Relaxed structures: KNbO3

Biaxial strain was applied to KNbO3 in the (001) plane. Positive strain is tensile. Indices refer to the conventional cell of the ordered crystal (Pm-3m). The atoms and the rest of the lattice relaxed, so that the only stress is the imposed one.

KNbO3 (Pm-3m), +1% biaxial strain in the (001) plane, relaxed in PBE (VASP):
{"group": "P4/mmm", "cell": {"a": 4.066, "c": 4.01}, "sites": [["K", "1d", 0.5, 0.5, 0.5], ["Nb", "1a", 0, 0, 0], ["O", "1b", 0, 0, 0.5], ["O", "2f", 0, 0.5, 0]]}

KNbO3 (Pm-3m), +2% biaxial strain in the (001) plane, relaxed in PBE (VASP):
{"group": "P4/mmm", "cell": {"a": 4.106, "c": 3.996}, "sites": [["K", "1d", 0.5, 0.5, 0.5], ["Nb", "1a", 0, 0, 0], ["O", "1b", 0, 0, 0.5], ["O", "2f", 0, 0.5, 0]]}

KNbO3 (Pm-3m), +3% biaxial strain in the (001) plane, relaxed in PBE (VASP):
{"group": "P4/mmm", "cell": {"a": 4.146, "c": 3.983}, "sites": [["K", "1d", 0.5, 0.5, 0.5], ["Nb", "1a", 0, 0, 0], ["O", "1b", 0, 0, 0.5], ["O", "2f", 0, 0.5, 0]]}

KNbO3 (Pm-3m), +3% biaxial strain in the (001) plane, relaxed in PBEsol (GPAW):
{"group": "P4/mmm", "cell": {"a": 4.099, "c": 3.939}, "sites": [["K", "1d", 0.5, 0.5, 0.5], ["Nb", "1a", 0, 0, 0], ["O", "1b", 0, 0, 0.5], ["O", "2f", 0, 0.5, 0]]}

KNbO3 (Pm-3m), +3% biaxial strain in the (001) plane, other dimensions held, relaxed in PBE (VASP):
{"group": "P4/mmm", "cell": {"a": 4.146, "c": 4.026}, "sites": [["K", "1d", 0.5, 0.5, 0.5], ["Nb", "1a", 0, 0, 0], ["O", "1b", 0, 0, 0.5], ["O", "2f", 0, 0.5, 0]]}

KNbO3 (Pm-3m), +3% biaxial strain in the (001) plane, other dimensions held, relaxed in PBEsol (GPAW):
{"group": "P4/mmm", "cell": {"a": 4.099, "c": 3.98}, "sites": [["K", "1d", 0.5, 0.5, 0.5], ["Nb", "1a", 0, 0, 0], ["O", "1b", 0, 0, 0.5], ["O", "2f", 0, 0.5, 0]]}
